Crystal record: ErZr2V3Si6 (Immm)

The starting structure is that of ZrMnSi2 (Immm), with the Zr on one of its sites replaced by Er, and Mn replaced by V.

Method
VASP relaxed the atoms and the lattice in PBE, with PBE PAW potentials (Si, V_pv, Zr_sv, Er_3), a 520 eV cutoff, Gaussian smearing of 0.1 eV and 5×5×5 k-points along the computed cell's own vectors. The spins are collinear and spin–orbit coupling is left out, so no moment has an orbital part. An atom's moment is the part within a sphere round it, so the atoms' moments needn't add up to the cell's. In a test, a search of spin orders like the one below ended with antiparallel spins for three in four known antiferromagnets, and with parallel ones for seven in eight ferromagnets.

Computing times, on virtual CPUs of a shared Intel Xeon server
Method | k-points | Work | Runs | Total CPU time
PBE (VASP) | 5×5×5 | 1 cell of 24 atoms, relaxed | 4 | 4.4 h
A total includes any relaxation, mostly from another method's geometry, and further runs for band edges, spin states, other properties or references, whose cells and meshes can differ.

The 4f electrons of Er are frozen in the core, as in Er³⁺, so no computed moment includes theirs. By Hund's rules the free ion has 9 μB, from spin and orbit together, and a crystal's field can lower that. The PBE formation energy is against the pure elements, each relaxed by the same method, and has no fitted corrections. In a test on known compounds, such values lay typically 0.05 eV per atom from measured enthalpies, and over 0.18 in one case of ten. It doesn't show whether the crystal is stable against other compounds.

Structure
The crystal is orthorhombic, Immm (No. 71), with a = 5.266 Å, b = 8.141 Å, c = 18.005 Å. These and the sites are of the conventional cell, and the computed one has 24 atoms.

Element | Site | Position | Spin moment in PBE, without the 4f electrons of Er (μB)
Si | 4e | 0.2315, 0, 0 | 0.00
Si | 4f | 0.2309, 1/2, 0 | 0.00
Si | 4i | 0, 0, 0.2013 | 0.00
Si | 4j | 0, 1/2, 0.2094 | 0.00
Si | 8l | 0, 0.3506, 0.3641 | 0.00
V | 8k | 1/4, 1/4, 1/4 | −0.01
V | 4h | 1/2, 0.2473, 0 | 0.39
Zr | 8l | 0, 0.2526, 0.0937 | −0.02
Er | 4i | 0, 0, 0.3595 | −0.01

Results
Net spin moment of the 24-atom cell, without the 4f electrons of Er: PBE gives 0.68 μB
Formation energy: PBE gives −0.623 eV/atom
Volume: PBE gives 16.08 Å³ per atom

In PBE the state given has parallel spins, and no gap or one of under 0.1 eV. Its spins started with sizes of 2.5 μB on V. The crystal was first relaxed from a start with parallel spins, and one other pattern of signs was then tried at that geometry. The first state is the one given. The other had no atom with a moment of 0.1 μB or more, with a net moment of 0.00 μB for this cell, and lay 4 meV per atom of V above it. So small a difference leaves the true order open. The relaxation kept the symmetry of the atoms and their starting spins. Any distortions of under 0.02 Å were then averaged out.